Relaxed structures: Ga4AlAsSb4

In Ga4AlAsSb4, every Sb atom was replaced by P or Bi. Each began in the structure of Ga4AlAsSb4, and the atoms and the lattice relaxed within its symmetry.

Ga4AlAsSb4 (Imm2), relaxed in PBEsol (VASP):
{"group": "Imm2", "cell": {"a": 4.271, "b": 4.273, "c": 30.131}, "sites": [["Al", "2b", 0, 0.5, 0.5972], ["As", "2a", 0, 0, 0.4495], ["Ga", "2b", 0, 0.5, 0.2007], ["Ga", "2b", 0, 0.5, 0.4051], ["Ga", "2b", 0, 0.5, 0.803], ["Ga", "2b", 0, 0.5, 0.994], ["Sb", "2a", 0, 0, 0.0452], ["Sb", "2a", 0, 0, 0.2518], ["Sb", "2a", 0, 0, 0.6494], ["Sb", "2a", 0, 0, 0.854]]}

Ga4AlAsP4 (Imm2), relaxed in r2SCAN (VASP):
{"group": "Imm2", "cell": {"a": 3.889, "b": 3.889, "c": 27.457}, "sites": [["Al", "2b", 0, 0.5, 0.3985], ["As", "2a", 0, 0, 0.0501], ["Ga", "2b", 0, 0.5, 0.2014], ["Ga", "2b", 0, 0.5, 0.6029], ["Ga", "2b", 0, 0.5, 0.7998], ["Ga", "2b", 0, 0.5, 0.9973], ["P", "2a", 0, 0, 0.2506], ["P", "2a", 0, 0, 0.4478], ["P", "2a", 0, 0, 0.6521], ["P", "2a", 0, 0, 0.8493]]}

Ga4AlAsP4 (Imm2), relaxed in PBEsol (VASP):
{"group": "Imm2", "cell": {"a": 3.882, "b": 3.882, "c": 27.409}, "sites": [["Al", "2a", 0, 0, 0.3985], ["As", "2b", 0, 0.5, 0.0502], ["Ga", "2a", 0, 0, 0.2014], ["Ga", "2a", 0, 0, 0.6031], ["Ga", "2a", 0, 0, 0.7997], ["Ga", "2a", 0, 0, 0.9973], ["P", "2b", 0, 0.5, 0.2505], ["P", "2b", 0, 0.5, 0.448], ["P", "2b", 0, 0.5, 0.6522], ["P", "2b", 0, 0.5, 0.849]]}

Ga4AlAsBi4 (Imm2), relaxed in PBEsol (VASP):
{"group": "Imm2", "cell": {"a": 4.385, "b": 4.385, "c": 31.015}, "sites": [["Al", "2b", 0, 0.5, 0.5958], ["As", "2a", 0, 0, 0.4498], ["Bi", "2a", 0, 0, 0.0437], ["Bi", "2a", 0, 0, 0.2523], ["Bi", "2a", 0, 0, 0.6483], ["Bi", "2a", 0, 0, 0.8559], ["Ga", "2b", 0, 0.5, 0.2003], ["Ga", "2b", 0, 0.5, 0.4077], ["Ga", "2b", 0, 0.5, 0.8043], ["Ga", "2b", 0, 0.5, 0.9918]]}

Ga4AlAsBi4 (Imm2), held on the lattice of Ga4AlAsSb4, relaxed in r2SCAN (VASP):
{"group": "Imm2", "cell": {"a": 4.285, "b": 4.287, "c": 30.2}, "sites": [["Al", "2a", 0, 0, 0.5959], ["As", "2b", 0, 0.5, 0.4498], ["Bi", "2b", 0, 0.5, 0.0438], ["Bi", "2b", 0, 0.5, 0.2522], ["Bi", "2b", 0, 0.5, 0.6482], ["Bi", "2b", 0, 0.5, 0.8559], ["Ga", "2a", 0, 0, 0.2003], ["Ga", "2a", 0, 0, 0.4077], ["Ga", "2a", 0, 0, 0.8042], ["Ga", "2a", 0, 0, 0.9918]]}

Ga4AlAsBi4 (Imm2), held on the lattice of Ga4AlAsSb4, relaxed in PBEsol (VASP):
{"group": "Imm2", "cell": {"a": 4.275, "b": 4.277, "c": 30.08}, "sites": [["Al", "2a", 0, 0, 0.5957], ["As", "2b", 0, 0.5, 0.4497], ["Bi", "2b", 0, 0.5, 0.0435], ["Bi", "2b", 0, 0.5, 0.2524], ["Bi", "2b", 0, 0.5, 0.6483], ["Bi", "2b", 0, 0.5, 0.8561], ["Ga", "2a", 0, 0, 0.2004], ["Ga", "2a", 0, 0, 0.408], ["Ga", "2a", 0, 0, 0.8044], ["Ga", "2a", 0, 0, 0.9915]]}
